Relaxed structures: HgTiN2

Films of HgTiN2 with (11-20) faces were cut to different thicknesses. Each has the bulk's composition, and bare surfaces. Indices refer to the conventional cell of the ordered crystal (P3m1). The in-plane lattice was held at the bulk's, and all atoms relaxed.

The (11-20) surface of HgTiN2 (P3m1), 3.4 Å film, relaxed in PBE (VASP):
8
Lattice="5.7702 0 0 0 5.9408 0 0 0 14.7149" pbc="T T F"
N 1.754 1.09 6.488
Ti 0 1.206 6.53
Hg 3.149 2.601 6.765
N 5.253 3.024 6.759
Hg 3.149 5.571 7.95
N 5.253 0.054 7.956
N 1.754 4.06 8.227
Ti 0 4.177 8.185

The (11-20) surface of HgTiN2 (P3m1), 5.1 Å film, relaxed in PBE (VASP):
12
Lattice="5.7702 0 0 0 5.9408 0 0 0 16.4297" pbc="T T F"
N 1.69 1.136 6.383
Ti 5.728 1.189 6.571
Hg 3.184 2.582 6.564
N 5.289 3.034 6.654
N 5.272 0.116 8.215
N 1.895 3.898 8.215
Ti 0.071 4.072 8.215
Hg 2.987 5.738 8.215
N 5.289 3.034 9.775
Ti 5.728 1.189 9.859
Hg 3.184 2.582 9.865
N 1.69 1.136 10.046

The (11-20) surface of HgTiN2 (P3m1), 6.9 Å film, relaxed in PBE (VASP):
16
Lattice="5.7702 0 0 0 5.9408 0 0 0 18.1446" pbc="T T F"
N 1.674 1.134 6.338
Ti 5.704 1.149 6.547
Hg 3.156 2.601 6.629
N 5.274 2.983 6.776
N 1.887 3.932 8.145
Hg 2.983 5.839 8.096
N 5.331 0.087 8.172
Ti 0.073 4.058 8.267
Ti 0.073 1.088 9.877
N 1.887 0.962 10
Hg 2.983 2.868 10.049
N 5.331 3.057 9.973
N 5.274 0.012 11.369
Hg 3.156 5.572 11.516
Ti 5.704 4.119 11.597
N 1.674 4.105 11.806
